Relaxed structures: MgZn3O4

In MgZn3O4, every Mg atom was replaced by Ca or Cd. Each began in the structure of MgZn3O4, and the atoms and the lattice relaxed within its symmetry.

MgZn3O4 (Amm2), relaxed in WC (SIESTA):
{"group": "Amm2", "cell": {"a": 3.279, "b": 7.742, "c": 7.786}, "sites": [["Mg", "2b", 0.5, 0, 0.8181], ["O", "2a", 0, 0, 0.3153], ["O", "2a", 0, 0, 0.6832], ["O", "4e", 0.5, 0.1836, 0.9991], ["Zn", "2b", 0.5, 0, 0.1824], ["Zn", "4d", 0, 0.1811, 0.5014]]}

CaZn3O4 (Amm2), relaxed in r2SCAN (VASP):
{"group": "Amm2", "cell": {"a": 3.382, "b": 7.854, "c": 8.256}, "sites": [["Ca", "2b", 0.5, 0, 0.8157], ["O", "2a", 0, 0, 0.3115], ["O", "2a", 0, 0, 0.6579], ["O", "4e", 0.5, 0.1927, 0.0187], ["Zn", "2b", 0.5, 0, 0.1855], ["Zn", "4d", 0, 0.1795, 0.496]]}

CaZn3O4 (Amm2), relaxed in PBEsol (VASP):
{"group": "Amm2", "cell": {"a": 3.367, "b": 7.856, "c": 8.231}, "sites": [["Ca", "2b", 0.5, 0, 0.816], ["O", "2a", 0, 0, 0.3119], ["O", "2a", 0, 0, 0.6587], ["O", "4e", 0.5, 0.1919, 0.0178], ["Zn", "2b", 0.5, 0, 0.1851], ["Zn", "4d", 0, 0.1795, 0.4963]]}

CaZn3O4 (Amm2), relaxed in WC (SIESTA):
{"group": "Amm2", "cell": {"a": 3.386, "b": 7.782, "c": 8.161}, "sites": [["Ca", "2b", 0.5, 0, 0.8152], ["O", "2a", 0, 0, 0.3108], ["O", "2a", 0, 0, 0.6605], ["O", "4e", 0.5, 0.1928, 0.0176], ["Zn", "2b", 0.5, 0, 0.1857], ["Zn", "4d", 0, 0.18, 0.4963]]}

CdZn3O4 (Amm2), relaxed in r2SCAN (VASP):
{"group": "Amm2", "cell": {"a": 3.316, "b": 7.86, "c": 8.296}, "sites": [["Cd", "2b", 0.5, 0, 0.818], ["O", "2a", 0, 0, 0.3152], ["O", "2a", 0, 0, 0.6572], ["O", "4e", 0.5, 0.1886, 0.0178], ["Zn", "2b", 0.5, 0, 0.1856], ["Zn", "4d", 0, 0.1806, 0.4942]]}

CdZn3O4 (Amm2), relaxed in WC (SIESTA):
{"group": "Amm2", "cell": {"a": 3.304, "b": 7.793, "c": 8.22}, "sites": [["Cd", "2b", 0.5, 0, 0.8178], ["O", "2a", 0, 0, 0.3156], ["O", "2a", 0, 0, 0.6578], ["O", "4e", 0.5, 0.1879, 0.018], ["Zn", "2b", 0.5, 0, 0.1867], ["Zn", "4d", 0, 0.1817, 0.493]]}

CdZn3O4 (Amm2), held on the lattice of MgZn3O4, relaxed in r2SCAN (VASP):
{"group": "Amm2", "cell": {"a": 3.261, "b": 7.802, "c": 7.785}, "sites": [["Cd", "2b", 0.5, 0, 0.819], ["O", "2a", 0, 0, 0.3129], ["O", "2a", 0, 0, 0.6557], ["O", "4e", 0.5, 0.1926, 0.0224], ["Zn", "2b", 0.5, 0, 0.1875], ["Zn", "4d", 0, 0.1836, 0.4901]]}

CdZn3O4 (Amm2), held on the lattice of MgZn3O4, relaxed in PBEsol (VASP):
{"group": "Amm2", "cell": {"a": 3.263, "b": 7.798, "c": 7.791}, "sites": [["Cd", "2b", 0.5, 0, 0.819], ["O", "2a", 0, 0, 0.3131], ["O", "2a", 0, 0, 0.6561], ["O", "4e", 0.5, 0.1923, 0.0219], ["Zn", "2b", 0.5, 0, 0.1875], ["Zn", "4d", 0, 0.1838, 0.4903]]}

CdZn3O4 (Amm2), held on the lattice of MgZn3O4, relaxed in WC (SIESTA):
{"group": "Amm2", "cell": {"a": 3.276, "b": 7.748, "c": 7.788}, "sites": [["Cd", "2b", 0.5, 0, 0.8183], ["O", "2a", 0, 0, 0.3129], ["O", "2a", 0, 0, 0.6568], ["O", "4e", 0.5, 0.1923, 0.0219], ["Zn", "2b", 0.5, 0, 0.1886], ["Zn", "4d", 0, 0.1843, 0.4898]]}
